Orthorhombic Co3In2Ge from first principles

Co3In2Ge was derived from Co3Ga2Ge (Cmmm) by replacing Ga by In.

Structure relaxed by r2SCAN in our DFT code. Relaxed separately: the hybrid HSE06 (our DFT code), PBEsol (our DFT code) and the machine-learned potential PET-OMat-S.

Computing times, on virtual CPUs of a shared AMD EPYC server
Method | k-points | One run
r2SCAN (our DFT code) | 11×11×14 | 2.2 min on 1 CPU
PBEsol (our DFT code) | 11×11×14 | 72 s on 1 CPU
r2SCAN+rVV10 (our DFT code) | 11×11×14 | 78 s on 1 CPU
HSE06 (our DFT code) | 9×9×11 | 45 s on 8 CPUs
PET-OMat-S | n/a | under 1 s on 1 CPU
PBEsol+DMFT (w2dynamics) | 12×8×8 | not given
One run is the wall time to compute the 6-atom cell from scratch, at fixed geometry with those k-points, plus any analysis of its bands, orbitals and charges, which differs between methods. DMFT's k-points and times are for primitive cells, which can have fewer atoms, and one run covers its bands and all the iterations of its loop.

The properties listed below are for a state with no moment on Co. HSE06 tends to make a metal's bands too wide and its moments too large, so a GGA is often nearer to measurement. The density of states is a broadened average over interpolated bands, and can be 20% or more from the value at the Fermi level itself.

Property | r2SCAN | HSE06 | PBEsol | PET-OMat-S
Formation energy (eV/atom) | 0.179 | 0.317 | 0.000 | 0.055
Volume per atom (Å³) | 13.88 | 13.75 | 13.70 | 14.40
Bulk modulus (GPa) | n/a | n/a | 153 | 124
Density of states at E_F (states/eV per atom) | 0.66 | 0.38 | 0.70 | n/a
Shear modulus (GPa) | n/a | n/a | 57 | 38
Debye temperature from elasticity (K) | n/a | n/a | 338 | 281

It has no band gap in r2SCAN, and the states at the Fermi level are mainly Co d. It has none in HSE06 either. VdW-DF2 in the program VASP disagrees on the volume per atom, giving 15.99 Å³. Dynamical mean-field theory (PBEsol+DMFT in w2dynamics; U = 7.3 eV and J = 0.88 eV on Co d) describes the paramagnet at 600 K. Such results depend on U and J. The paramagnet is a Fermi liquid. It has a mass enhancement of 1.5 and no large unscreened d moment.

At 0 K, r2SCAN finds no imaginary vibration at the zone centre. In r2SCAN it is unstable against its elements.

The crystal is orthorhombic (Cmmm). Its primitive cell in JSON:
{"lattice_angstrom": [[2.1474, 0.0, 6.6893], [2.1474, 0.0, -6.6893], [0.0, 2.8979, 0.0]], "species": ["Co", "Co", "Co", "In", "In", "Ge"], "fractional": [[0.0, 0.0, 0.0], [0.6373, 0.3627, 0.0], [0.3627, 0.6373, 0.0], [0.8272, 0.1728, 0.5], [0.1728, 0.8272, 0.5], [0.5, 0.5, 0.5]]}